Relaxed structures: Mg3Zn2O5

In Mg3Zn2O5, one Zn atom in 6 was replaced by Li, Al or Au. All runs used one cell of 30 atoms, in which the atoms and the lattice relaxed.

Li substituting for Zn in Mg3Zn2O5 (C2/m), 1 in 6, relaxed in PBEsol (VASP):
30
Lattice="4.9544 -4.4628 0.0122 4.9544 4.4628 0.0122 -3.5876 0 6.363" pbc="T T T"
Mg 4.948 -2.96 0.037
Mg 4.948 -0.015 0.037
Mg 4.954 2.975 0.013
O 3.588 -1.488 0.603
O 8.556 0 0.639
O 3.601 1.488 0.627
Mg 7.218 -1.488 1.317
Mg 2.303 -0.013 1.298
Mg 7.258 1.501 1.31
O 0.919 -1.488 1.896
O 5.903 0.023 1.894
O 0.949 1.464 1.881
Li 4.552 -1.488 2.533
Zn -0.417 0.046 2.531
Zn 4.537 1.441 2.543
O 3.13 -2.998 3.216
O 3.13 0.022 3.216
O 3.189 2.975 3.181
Zn 1.814 -1.488 3.826
Zn 6.718 -0.019 3.836
Zn 1.763 1.507 3.824
O 5.412 -1.488 4.521
O 0.437 -0.008 4.484
O 5.391 1.496 4.496
Mg -0.915 -1.488 5.093
Mg 4.037 -0.007 5.08
Mg -0.918 1.494 5.068
O -2.24 0.004 5.745
O 2.722 -1.488 5.763
O 2.715 1.483 5.758

Al substituting for Zn in Mg3Zn2O5 (C2/m), 1 in 6, relaxed in PBEsol (VASP):
30
Lattice="4.9881 -4.5083 0.0044 4.9881 4.5083 0.0044 -3.622 0 6.3963" pbc="T T T"
O 8.596 -0.009 0.602
O 3.608 1.512 0.597
O 3.701 -1.503 0.753
Mg 7.298 -1.503 1.293
Mg 2.297 0.012 1.308
Mg 7.285 1.49 1.312
O 0.956 -1.503 1.866
O 5.844 -0.114 1.927
O 0.856 1.617 1.923
Al 4.561 -1.503 2.548
Zn -0.433 -0.027 2.558
Zn 4.555 1.529 2.562
O 3.31 -2.885 3.126
O 3.31 -0.121 3.126
O 3.152 3.006 3.22
Zn 1.783 -1.503 3.858
Zn 6.779 0.006 3.871
Zn 1.791 1.497 3.866
O 5.336 -1.503 4.376
O 0.425 -0.002 4.545
O 5.413 1.505 4.549
Mg -0.936 -1.503 5.105
Mg 4.043 0.001 5.101
Mg -0.945 1.502 5.097
O 2.729 -1.503 5.783
O -2.257 -0.004 5.801
O 2.731 1.506 5.805
Mg 1.367 -3.009 6.398
Mg 1.367 0.003 6.398
Mg 1.355 3.006 6.399

Au substituting for Zn in Mg3Zn2O5 (C2/m), 1 in 6, spin-polarized, relaxed in PBEsol (VASP):
30
Lattice="4.9915 -4.4867 0.0573 4.9915 4.4867 0.0573 -3.5566 0 6.5084" pbc="T T T"
Mg 5.033 2.991 0.135
O 3.541 -1.496 0.424
O 3.653 1.475 0.725
O 8.644 0.021 0.783
Mg 2.34 -0.024 1.311
Mg 7.325 -1.496 1.41
Mg 7.332 1.52 1.369
O 0.979 -1.496 1.947
O 1.005 1.452 1.893
O 5.997 0.044 1.95
Zn -0.4 -0.002 2.595
Au 4.596 -1.496 2.658
Zn 4.592 1.497 2.652
O 3.16 -3.025 3.347
O 3.16 0.034 3.347
O 3.182 2.991 3.309
Zn 1.804 -1.496 3.969
Zn 1.81 1.532 4.023
Zn 6.801 -0.036 4.08
O 0.466 0.026 4.56
O 5.457 1.47 4.617
O 5.56 -1.496 4.942
Mg -0.917 -1.496 5.156
Mg -0.868 1.509 5.24
Mg 4.124 -0.014 5.297
O 2.795 -1.496 5.95
O -2.197 0.031 5.889
O 2.795 1.464 5.946
Mg 1.423 -2.977 6.538
Mg 1.423 -0.014 6.538
